Relaxed structures: Li2Cd2NAs

Hydrostatic pressure was applied to Li2Cd2NAs. The atoms and the lattice relaxed at each pressure.

Li2Cd2NAs (R3m), at 5 GPa, relaxed in PBEsol (VASP):
{"group": "R3m", "cell": {"a": 4.038, "c": 19.41}, "sites": [["As", "3a", 0, 0, 0.5007], ["Cd", "3a", 0, 0, 0.1122], ["Cd", "3a", 0, 0, 0.6355], ["Li", "3a", 0, 0, 0.3652], ["Li", "3a", 0, 0, 0.8901], ["N", "3a", 0, 0, 0.9963]]}

Li2Cd2NAs (R3m), at 10 GPa, relaxed in PBEsol (VASP):
{"group": "R3m", "cell": {"a": 3.966, "c": 19.129}, "sites": [["As", "3a", 0, 0, 0.5013], ["Cd", "3a", 0, 0, 0.112], ["Cd", "3a", 0, 0, 0.636], ["Li", "3a", 0, 0, 0.3653], ["Li", "3a", 0, 0, 0.8895], ["N", "3a", 0, 0, 0.9959]]}

Li2Cd2NAs (R3m), at 15 GPa, relaxed in PBEsol (VASP):
{"group": "R3m", "cell": {"a": 3.907, "c": 18.893}, "sites": [["As", "3a", 0, 0, 0.4983], ["Cd", "3a", 0, 0, 0.3635], ["Cd", "3a", 0, 0, 0.8882], ["Li", "3a", 0, 0, 0.1109], ["Li", "3a", 0, 0, 0.6346], ["N", "3a", 0, 0, 0.0045]]}
